Relaxed structures: BiSbTe3

In BiSbTe3, every Te atom was replaced by S or Se. Each began in the structure of BiSbTe3, and the atoms and the lattice relaxed within its symmetry.

BiSbTe3 (R3m), unstable to distortion according to a learned potential, relaxed in PBEsol (VASP):
{"group": "R3m", "cell": {"a": 4.358, "c": 28.618}, "sites": [["Bi", "3a", 0, 0, 0.4096], ["Sb", "3a", 0, 0, 0.8032], ["Te", "3a", 0, 0, 0.0022], ["Te", "3a", 0, 0, 0.2067], ["Te", "3a", 0, 0, 0.6033]]}

BiSbTe3 (R3m), unstable to distortion according to a learned potential, relaxed in LDA (CP2K):
{"group": "R3m", "cell": {"a": 4.355, "c": 28.636}, "sites": [["Bi", "3a", 0, 0, 0.4106], ["Sb", "3a", 0, 0, 0.802], ["Te", "3a", 0, 0, 0.0018], ["Te", "3a", 0, 0, 0.207], ["Te", "3a", 0, 0, 0.6037]]}

BiSbS3 (R3m), unstable to distortion according to a learned potential, relaxed in r2SCAN (VASP):
{"group": "R3m", "cell": {"a": 3.89, "c": 28.031}, "sites": [["Bi", "3a", 0, 0, 0.3978], ["S", "3a", 0, 0, 0.01], ["S", "3a", 0, 0, 0.2081], ["S", "3a", 0, 0, 0.5871], ["Sb", "3a", 0, 0, 0.8219]]}

BiSbS3 (R3m), unstable to distortion according to a learned potential, relaxed in PBEsol (VASP):
{"group": "R3m", "cell": {"a": 3.855, "c": 26.19}, "sites": [["Bi", "3a", 0, 0, 0.6081], ["S", "3a", 0, 0, 0.0024], ["S", "3a", 0, 0, 0.401], ["S", "3a", 0, 0, 0.7865], ["Sb", "3a", 0, 0, 0.177]]}

BiSbS3 (R3m), unstable to distortion according to a learned potential, relaxed in LDA (CP2K):
{"group": "R3m", "cell": {"a": 3.832, "c": 26.017}, "sites": [["Bi", "3a", 0, 0, 0.3912], ["S", "3a", 0, 0, 0.2143], ["S", "3a", 0, 0, 0.6018], ["S", "3a", 0, 0, 0.9952], ["Sb", "3a", 0, 0, 0.8226]]}

BiSbSe3 (R3m), unstable to distortion according to a learned potential, relaxed in r2SCAN (VASP):
{"group": "R3m", "cell": {"a": 4.094, "c": 28.059}, "sites": [["Bi", "3a", 0, 0, 0.6006], ["Sb", "3a", 0, 0, 0.1831], ["Se", "3a", 0, 0, 0.4063], ["Se", "3a", 0, 0, 0.7935], ["Se", "3a", 0, 0, 0.9915]]}

BiSbSe3 (R3m), unstable to distortion according to a learned potential, relaxed in LDA (CP2K):
{"group": "R3m", "cell": {"a": 4.047, "c": 26.712}, "sites": [["Bi", "3a", 0, 0, 0.3973], ["Sb", "3a", 0, 0, 0.8159], ["Se", "3a", 0, 0, 0.0008], ["Se", "3a", 0, 0, 0.2092], ["Se", "3a", 0, 0, 0.6018]]}
